Relaxed structures: TaNbO5

In TaNbO5, a fraction x of the Ta atoms was replaced by V. Every composition used one cell of 14 atoms with 2 of these sites, and the atoms and the lattice relaxed.

TaVNb2O10 (Pm), relaxed in PBE (GPAW):
{"group": "Pm", "cell": {"a": 5.616, "b": 3.517, "c": 11.989, "beta": 90.94}, "sites": [["Nb", "1b", 0.0977, 0.5, 0.6414], ["Nb", "1b", 0.8978, 0.5, 0.1358], ["O", "1a", 0.0216, 0, 0.109], ["O", "1a", 0.511, 0, 0.8726], ["O", "1a", 0.5354, 0, 0.3902], ["O", "1a", 0.9651, 0, 0.6211], ["O", "1b", 0.1499, 0.5, 0.2677], ["O", "1b", 0.2514, 0.5, 0.5026], ["O", "1b", 0.3423, 0.5, 0.7363], ["O", "1b", 0.6503, 0.5, 0.2302], ["O", "1b", 0.727, 0.5, 0.9984], ["O", "1b", 0.8373, 0.5, 0.7783], ["Ta", "1b", 0.4113, 0.5, 0.3589], ["V", "1b", 0.6019, 0.5, 0.8573]]}
